Relaxed structures from a DFT study of Sn on Ti's site in Pb2ZrTiO6 (R3m)

They can include metastable forms and reference structures, such as a clean host or a free molecule. Learned potentials proposed many of the starting structures, and made any amorphous part.

A periodic cell (O36Pb12SnTi5Zr6, charge +1, net moment 1 μB), relaxed in HSE06:
60
Lattice="5.7339 -6.621 -4.7477 -2.867 8.2762 -4.7477 5.7339 6.621 4.7477" pbc="T T T"
O 3.052 0.111 -7.714
O 4.234 2.528 -7.657
Sn 2.854 1.651 -6.351
O 5.714 -1.68 -5.284
O 4.367 0.81 -5.3
O 2.822 3.355 -5.279
O 4.34 5.756 -5.338
O 7.183 5.847 -5.319
O 1.44 5.9 -5.242
Pb 5.727 3.363 -4.757
Pb 3.007 8.24 -4.769
Zr 5.705 0.022 -3.864
Zr 2.851 4.906 -3.907
Zr 8.59 4.979 -3.888
O 7.192 -0.925 -2.879
O 5.862 1.784 -2.878
O 4.365 4.035 -2.883
O 7.014 4.259 -2.857
O 3.206 6.694 -2.875
O 1.513 8.906 -2.884
O 7.237 9.025 -2.946
O 4.198 9.169 -2.853
O 4.188 -0.842 -2.847
O 1.338 4.159 -2.844
Pb 5.932 -3.235 -2.488
Pb 8.553 1.624 -2.421
Pb 2.771 1.682 -2.405
Pb -0.025 6.573 -2.411
Pb 5.499 6.481 -2.273
Ti 8.659 -1.66 -1.485
Ti 2.942 -1.643 -1.479
Ti -0.024 3.32 -1.477
Ti 5.708 3.261 -1.503
Ti 2.827 8.328 -1.47
O 7.064 7.285 -0.674
O 2.747 0.005 -0.592
O 8.488 0.018 -0.584
O 4.322 2.409 -0.597
O 1.438 2.499 -0.579
O 10.044 2.461 -0.594
O 7.166 2.557 -0.572
O 5.572 4.958 -0.584
O 1.49 7.38 -0.58
O 4.299 7.5 -0.553
O 4.332 12.347 -0.611
O 2.81 9.912 -0.531
Pb 0.107 0.048 -0.123
Pb 2.79 4.98 -0.015
Pb 8.585 4.965 0
Pb 5.685 9.966 -0.004
Zr 2.955 1.646 0.881
Zr 8.625 1.662 0.877
Zr 5.687 6.637 0.903
O 2.855 3.401 1.864
O 8.585 3.425 1.866
O 7.182 5.695 1.85
O 4.154 5.806 1.897
O 5.808 8.384 1.869
O 4.374 10.7 1.864
Pb 5.952 3.38 2.277

A periodic cell (O36Pb12SnTi5Zr6, charge +1, net moment 1 μB), relaxed in DD-RSH-CAM:
60
Lattice="5.7339 -6.621 -4.7477 -2.867 8.2762 -4.7477 5.7339 6.621 4.7477" pbc="T T T"
O 4.235 2.519 -7.669
Sn 2.856 1.649 -6.35
O 5.725 -1.674 -5.306
O 4.379 0.809 -5.314
O 2.828 3.359 -5.295
O 4.351 5.756 -5.344
O 1.443 5.885 -5.269
O 7.189 5.85 -5.34
Pb 5.741 3.357 -4.739
Pb 3.011 8.242 -4.737
Zr 5.7 0.022 -3.856
Zr 2.857 4.891 -3.91
Zr 8.597 4.995 -3.885
O 8.764 6.745 -2.972
O 7.253 9.047 -2.952
O 4.188 -0.855 -2.858
O 7.193 -0.92 -2.886
O 5.859 1.789 -2.883
O 4.352 4.014 -2.884
O 1.336 4.142 -2.866
O 6.986 4.3 -2.876
O 3.214 6.681 -2.877
O 1.529 8.924 -2.876
O 4.201 9.162 -2.86
Pb 5.925 -3.233 -2.454
Pb 8.546 1.612 -2.387
Pb 2.763 1.679 -2.384
Pb -0.009 6.581 -2.383
Pb 5.513 6.446 -2.264
Ti 8.661 -1.663 -1.49
Ti 2.942 -1.641 -1.478
Ti -0.03 3.321 -1.482
Ti 5.692 3.251 -1.498
Ti 2.85 8.334 -1.46
O 7.046 7.283 -0.701
O 2.775 0.003 -0.6
O 8.506 0.015 -0.592
O 4.32 2.407 -0.599
O 1.429 2.496 -0.599
O 10.043 2.476 -0.594
O 7.158 2.551 -0.591
O 5.571 4.946 -0.592
O 1.498 7.389 -0.591
O 4.295 7.487 -0.555
O 4.333 12.363 -0.615
O 2.825 9.917 -0.533
Pb 0.105 0.051 -0.099
Pb 2.781 4.985 0.009
Pb 8.57 4.958 0.023
Pb 5.687 9.975 0.023
Zr 2.96 1.642 0.892
Zr 8.626 1.66 0.885
Zr 5.676 6.639 0.912
O 7.178 5.705 1.842
O 2.852 3.399 1.861
O 8.574 3.425 1.858
O 4.149 5.797 1.887
O 5.788 8.385 1.863
O 4.373 10.714 1.864
Pb 5.932 3.387 2.303
